Relaxed structures: BiSeCl

In BiSeCl, a fraction x of the Bi atoms was replaced by Sc. Every composition used one cell of 12 atoms with 4 of these sites, and the atoms and the lattice relaxed.

BiSeCl (P63mc), relaxed in r2SCAN+D3(BJ):
{"group": "P6_3mc", "cell": {"a": 4.1, "c": 12.276}, "sites": [["Bi", "2b", "1/3", "2/3", 0.0036], ["Cl", "2a", 0, 0, 0.145], ["Se", "2b", "1/3", "2/3", 0.3771]]}

BiSeCl (P63mc), relaxed in r2SCAN+D3(BJ)-ATM:
{"group": "P6_3mc", "cell": {"a": 4.104, "c": 12.346}, "sites": [["Bi", "2b", "1/3", "2/3", 0.0036], ["Cl", "2a", 0, 0, 0.1442], ["Se", "2b", "1/3", "2/3", 0.3779]]}

ScBi3Se4Cl4 (Cm), relaxed in rVV10:
{"group": "Cm", "cell": {"a": 25.11, "b": 4.046, "c": 7.182, "beta": 105.64}, "sites": [["Bi", "2a", 0.001, 0, 0.666], ["Bi", "2a", 0.247, 0, 0.5757], ["Bi", "2a", 0.2481, 0.5, 0.0765], ["Cl", "2a", 0.1738, 0, 0.1747], ["Cl", "2a", 0.1742, 0.5, 0.6822], ["Cl", "2a", 0.4284, 0, 0.3799], ["Cl", "2a", 0.436, 0.5, 0.9823], ["Sc", "2a", 0.4946, 0, 0.176], ["Se", "2a", 0.0575, 0, 0.382], ["Se", "2a", 0.0585, 0.5, 0.9112], ["Se", "2a", 0.3143, 0, 0.9675], ["Se", "2a", 0.3151, 0.5, 0.4746]]}

ScBi3Se4Cl4 (Cm), relaxed in r2SCAN+D3(BJ)-ATM:
{"group": "Cm", "cell": {"a": 25.538, "b": 3.992, "c": 7.093, "beta": 105.18}, "sites": [["Bi", "2a", 0.2519, 0, 0.9234], ["Bi", "2a", 0.2528, 0.5, 0.4238], ["Bi", "2a", 0.4994, 0.5, 0.3354], ["Cl", "2a", 0.0621, 0, 0.0154], ["Cl", "2a", 0.0696, 0.5, 0.619], ["Cl", "2a", 0.3231, 0, 0.3148], ["Cl", "2a", 0.3235, 0.5, 0.822], ["Sc", "2a", 0.005, 0.5, 0.8242], ["Se", "2a", 0.1877, 0, 0.5283], ["Se", "2a", 0.1882, 0.5, 0.0341], ["Se", "2a", 0.4439, 0, 0.0945], ["Se", "2a", 0.4443, 0.5, 0.6165]]}

ScBi3Se4Cl4 (Cm), relaxed in HSE06+D3(BJ):
{"group": "Cm", "cell": {"a": 24.67, "b": 3.95, "c": 7.017, "beta": 105.59}, "sites": [["Bi", "2a", 0.0002, 0, 0.6637], ["Bi", "2a", 0.2471, 0, 0.5765], ["Bi", "2a", 0.2484, 0.5, 0.0778], ["Cl", "2a", 0.1746, 0, 0.1753], ["Cl", "2a", 0.175, 0.5, 0.6852], ["Cl", "2a", 0.4283, 0, 0.3793], ["Cl", "2a", 0.4359, 0.5, 0.9814], ["Sc", "2a", 0.4948, 0, 0.1744], ["Se", "2a", 0.0577, 0, 0.3852], ["Se", "2a", 0.058, 0.5, 0.9065], ["Se", "2a", 0.3138, 0, 0.9672], ["Se", "2a", 0.3148, 0.5, 0.4761]]}

ScBiSe2Cl2 (Cm), relaxed in rVV10:
{"group": "Cm", "cell": {"a": 25.106, "b": 3.94, "c": 7.128, "beta": 106.41}, "sites": [["Bi", "2a", 0.0017, 0, 0.6691], ["Bi", "2a", 0.2505, 0, 0.5824], ["Cl", "2a", 0.177, 0.5, 0.7273], ["Cl", "2a", 0.1842, 0, 0.1437], ["Cl", "2a", 0.4274, 0, 0.3796], ["Cl", "2a", 0.4341, 0.5, 0.9751], ["Sc", "2a", 0.2435, 0.5, 0.0603], ["Sc", "2a", 0.4931, 0, 0.1752], ["Se", "2a", 0.0588, 0, 0.3858], ["Se", "2a", 0.06, 0.5, 0.9231], ["Se", "2a", 0.3077, 0, 0.9769], ["Se", "2a", 0.3107, 0.5, 0.4502]]}

ScBiSe2Cl2 (Cm), relaxed in r2SCAN+D3(BJ)-ATM:
{"group": "Cm", "cell": {"a": 25.452, "b": 3.895, "c": 7.058, "beta": 105.96}, "sites": [["Bi", "2a", 0.0012, 0, 0.6677], ["Bi", "2a", 0.2501, 0, 0.5832], ["Cl", "2a", 0.179, 0.5, 0.7309], ["Cl", "2a", 0.1862, 0, 0.1449], ["Cl", "2a", 0.4292, 0, 0.3798], ["Cl", "2a", 0.4362, 0.5, 0.978], ["Sc", "2a", 0.2441, 0.5, 0.0616], ["Sc", "2a", 0.4938, 0, 0.1756], ["Se", "2a", 0.0568, 0, 0.3877], ["Se", "2a", 0.0578, 0.5, 0.9164], ["Se", "2a", 0.3061, 0, 0.9716], ["Se", "2a", 0.3081, 0.5, 0.4511]]}

ScBiSe2Cl2 (Cm), relaxed in HSE06+D3(BJ):
{"group": "Cm", "cell": {"a": 24.607, "b": 3.855, "c": 6.976, "beta": 106.44}, "sites": [["Bi", "2a", 0.0012, 0, 0.667], ["Bi", "2a", 0.2498, 0, 0.5832], ["Cl", "2a", 0.177, 0.5, 0.7279], ["Cl", "2a", 0.1842, 0, 0.1436], ["Cl", "2a", 0.4274, 0, 0.3789], ["Cl", "2a", 0.4341, 0.5, 0.974], ["Sc", "2a", 0.244, 0.5, 0.0627], ["Sc", "2a", 0.4935, 0, 0.1741], ["Se", "2a", 0.0592, 0, 0.3892], ["Se", "2a", 0.0597, 0.5, 0.919], ["Se", "2a", 0.3081, 0, 0.9739], ["Se", "2a", 0.3104, 0.5, 0.455]]}

Sc3BiSe4Cl4 (Cm), relaxed in rVV10:
{"group": "Cm", "cell": {"a": 25.005, "b": 3.876, "c": 6.857, "beta": 105.15}, "sites": [["Bi", "2a", 0.0021, 0, 0.6658], ["Cl", "2a", 0.1848, 0.5, 0.6867], ["Cl", "2a", 0.1853, 0, 0.1875], ["Cl", "2a", 0.426, 0, 0.3832], ["Cl", "2a", 0.4316, 0.5, 0.9675], ["Sc", "2a", 0.2475, 0, 0.5813], ["Sc", "2a", 0.2478, 0.5, 0.0816], ["Sc", "2a", 0.4922, 0, 0.1682], ["Se", "2a", 0.0594, 0, 0.3734], ["Se", "2a", 0.0633, 0.5, 0.9205], ["Se", "2a", 0.3039, 0, 0.9656], ["Se", "2a", 0.3046, 0.5, 0.4673]]}

Sc3BiSe4Cl4 (Cm), relaxed in r2SCAN+D3(BJ)-ATM:
{"group": "Cm", "cell": {"a": 25.291, "b": 3.838, "c": 6.794, "beta": 104.83}, "sites": [["Bi", "2a", 0.0015, 0, 0.6644], ["Cl", "2a", 0.1864, 0.5, 0.6887], ["Cl", "2a", 0.1867, 0, 0.189], ["Cl", "2a", 0.4278, 0, 0.3838], ["Cl", "2a", 0.4334, 0.5, 0.9699], ["Sc", "2a", 0.2478, 0, 0.582], ["Sc", "2a", 0.2481, 0.5, 0.0822], ["Sc", "2a", 0.4927, 0, 0.1682], ["Se", "2a", 0.0576, 0, 0.3751], ["Se", "2a", 0.0608, 0.5, 0.9142], ["Se", "2a", 0.3027, 0, 0.9648], ["Se", "2a", 0.3032, 0.5, 0.4662]]}

Sc3BiSe4Cl4 (Cm), relaxed in HSE06+D3(BJ):
{"group": "Cm", "cell": {"a": 24.46, "b": 3.799, "c": 6.721, "beta": 105.2}, "sites": [["Bi", "2a", 0.0016, 0, 0.6648], ["Cl", "2a", 0.1842, 0.5, 0.6864], ["Cl", "2a", 0.1848, 0, 0.1868], ["Cl", "2a", 0.4261, 0, 0.3839], ["Cl", "2a", 0.4316, 0.5, 0.9682], ["Sc", "2a", 0.2473, 0, 0.5806], ["Sc", "2a", 0.2478, 0.5, 0.0812], ["Sc", "2a", 0.4924, 0, 0.168], ["Se", "2a", 0.0599, 0, 0.3778], ["Se", "2a", 0.063, 0.5, 0.9172], ["Se", "2a", 0.3046, 0, 0.9656], ["Se", "2a", 0.3053, 0.5, 0.4681]]}

ScSeCl (P63mc), relaxed in r2SCAN+D3(BJ):
{"group": "P6_3mc", "cell": {"a": 3.774, "c": 12.052}, "sites": [["Cl", "2a", 0, 0, 0.1316], ["Sc", "2b", "1/3", "2/3", 0.0054], ["Se", "2b", "1/3", "2/3", 0.3887]]}

ScSeCl (started in P63mc), relaxed in rVV10:
{"group": "Cmc2_1", "cell": {"a": 3.808, "b": 6.595, "c": 12.017}, "sites": [["Cl", "4a", 0, 0.4999, 0.6335], ["Sc", "4a", 0, 0.1668, 0.0056], ["Se", "4a", 0, 0.1666, 0.3866]]}

ScSeCl (P63mc), relaxed in r2SCAN+D3(BJ)-ATM:
{"group": "P6_3mc", "cell": {"a": 3.778, "c": 12.126}, "sites": [["Cl", "2a", 0, 0, 0.1309], ["Sc", "2b", "1/3", "2/3", 0.0054], ["Se", "2b", "1/3", "2/3", 0.3894]]}

ScSeCl (started in P63mc), relaxed in HSE06+D3(BJ):
{"group": "Cmc2_1", "cell": {"a": 3.739, "b": 6.476, "c": 11.72}, "sites": [["Cl", "4a", 0, 0, 0.8653], ["Sc", "4a", 0, 0.3334, 0.9941], ["Se", "4a", 0, 0.3332, 0.6149]]}
